SnGe2SeTe2 (I4/mmm)

The starting structure is that of GeTe (Fm-3m), with 1/3 of the Ge replaced by Sn and 1/3 of the Te replaced by Se in one ordered arrangement.

We optimised the atoms and lattice with plane-wave r2SCAN in our DFT code, keeping the symmetry. We then ran the hybrid HSE06 (our DFT code) on the result. For comparison we relaxed it with PBEsol (our DFT code) and the machine-learned potential PET-OMat-S.

Computing times, on virtual CPUs of a shared AMD EPYC server
Method | k-points | One run
r2SCAN (our DFT code) | 9×9×9 | 72 s on 1 CPU
r2SCAN (VASP) | 9×9×9 | not given
PBEsol (our DFT code) | 9×9×9 | 40 s on 1 CPU
r2SCAN+rVV10 (our DFT code) | 9×9×9 | 40 s on 1 CPU
B3LYP (VASP) | 5×5×5 | not given
HSE06 (our DFT code) | 5×5×5 | 54 s on 2 CPUs
PET-OMat-S | n/a | under 1 s on 1 CPU
One run is the wall time to compute the 6-atom cell from scratch, at fixed geometry with those k-points, plus any analysis of its bands, orbitals and charges, which differs between methods.

A machine-learned potential finds that this structure, once disturbed, distorts and gains at least 21 meV per atom. Spin-orbit coupling is left out of the properties listed below, though the crystal holds Te.

Tetragonal, I4/mmm (No. 139), with a = 4.233 Å, c = 18.004 Å
Ge 4e (0, 0, 0.3358)
Se 2b (0, 0, 1/2)
Sn 2a (0, 0, 0)
Te 4e (0, 0, 0.1729)

Sn has 4 Se at 2.99 and 2 Te at 3.11 Å; Ge has 1 Se at 2.96 and 5 Te at 2.93 to 3.00 Å.

The polar vibrations of monochalcogenides of Ge, Sn or Pb are sensitive to the pseudopotential, the basis and, with a narrow gap or none, the k-mesh. Under one functional, two programs can differ on them by tens of cm⁻¹, and even on whether the cell is stable, so a difference between methods needn't come from the functional. At 0 K, PBEsol finds it unstable, with imaginary vibration at the zone centre (down to 61i cm⁻¹).

Property | Method and value
Band gap (eV) | r2SCAN gives 0.11, HSE06 gives 0.34, PBEsol gives 0.00
Formation energy (eV/atom) | r2SCAN gives −0.120, PBEsol gives −0.197, PET-OMat-S gives −0.187
Volume per atom (Å³) | r2SCAN gives 26.89, PBEsol gives 25.94, PET-OMat-S gives 27.33
Bulk modulus (GPa) | PBEsol gives 55
Shear modulus (GPa) | PBEsol gives 34
Debye temperature from elasticity (K) | PBEsol gives 258
Highest TO phonon at Γ (cm⁻¹) | PBEsol gives 117, PET-OMat-S gives 105